LaPdCuLi (R3m)

This crystal was built from LaPdCuZn (R3m) by replacing Zn by Li.

How was it computed?
Our DFT code relaxed the cell in r2SCAN, with our DFT code's soft PAW datasets, plane waves to 500 eV, Gaussian smearing of 0.1 eV. A copy was also relaxed with the hybrid HSE06 (our DFT code), PBEsol (our DFT code) and the hybrid HISS+SOC (our DFT code).

Computing times, on virtual CPUs of a shared AMD EPYC server
Method | k-points | One run
r2SCAN (our DFT code) | 10×10×10 | 43 s on 1 CPU
r2SCAN (GPAW) | 10×10×10 | not given
PBEsol (our DFT code) | 10×10×10 | 30 s on 1 CPU
r2SCAN+SOC (our DFT code) | 10×10×10 | 98 s on 1 CPU
HSE06 (our DFT code) | 8×8×8 | 49 s on 4 CPUs
HISS+SOC (our DFT code) | 8×8×8 | 2.5 min on 12 CPUs
RPA@r2SCAN (VASP) | n/a | not given
One run is the wall time to compute the 4-atom cell from scratch, at fixed geometry with those k-points, plus any analysis of its bands, orbitals and charges, which differs between methods. The RPA's time for a cell covers about twenty starts of its program, on the primitive cell and several k-meshes, which count as one run.

The Fermi velocity is from interpolated bands, which at times puts it 10 to 20% too low. HSE06 tends to make a metal's bands too wide and its moments too large, so a GGA is often nearer to measurement. HISS+SOC tends to make a metal's bands too wide and its moments too large, so a GGA is often nearer to measurement. HISS is a doubly range-separated hybrid on PBE, with exact exchange only at middle range. The density of states is a broadened average over interpolated bands, and can be 20% or more from the value at the Fermi level itself.

Where are the atoms?
data_LaPdCuLi
_symmetry_space_group_name_H-M 'R3m'
_symmetry_Int_Tables_number 160
_cell_length_a 4.342
_cell_length_b 4.342
_cell_length_c 14.789
_cell_angle_alpha 90
_cell_angle_beta 90
_cell_angle_gamma 120
loop_
_atom_site_label
_atom_site_fract_x
_atom_site_fract_y
_atom_site_fract_z
Cu1 0 0 0.797
Li1 0 0 0.501
Pd1 0 0 0.2056
La1 0 0 0.9988

What does the calculation predict?
Formation energy (eV/atom): r2SCAN gives −0.396, HSE06 gives −0.473, PBEsol gives −0.348
Volume per atom (Å³): r2SCAN gives 20.12, HSE06 gives 20.52, PBEsol gives 19.40, HISS+SOC gives 20.71
Density of states at E_F (states/eV per atom): r2SCAN gives 0.46, HSE06 gives 0.40, PBEsol gives 0.50, HISS+SOC gives 0.38
Highest phonon at Γ (cm⁻¹): HSE06 gives 400, PBEsol gives 434
Mean Fermi velocity (10⁵ m/s): r2SCAN gives 4.6, HSE06 gives 5.4, PBEsol gives 4.3, HISS+SOC gives 5.6

It has no band gap in r2SCAN. It has none in HSE06 or HISS+SOC either.

What is known of its stability?
At 0 K, PBEsol finds no imaginary vibration at the zone centre. The RPA's numerical error is about 5 meV per atom in a crystal with a clear gap and 15 in one without, or at times three times that, so it doesn't resolve smaller differences. In RPA@r2SCAN (VASP), at the r2SCAN geometry, this crystal's formation energy from the elements is −0.367 eV/atom.